Relaxed structures: BiFeO3

In BiFeO3, every Bi atom was replaced by Ti, As or Ru. Each began in the structure of BiFeO3, and the atoms and the lattice relaxed within its symmetry.

AsFeO3 (R3m), spin-polarized, relaxed in PBE (VASP):
{"group": "R3m", "cell": {"a": 5.587, "c": 7.39}, "sites": [["As", "3a", 0, 0, 0.4188], ["Fe", "3a", 0, 0, 0.0456], ["O", "9b", 0.1803, 0.3606, 0.9361]]}
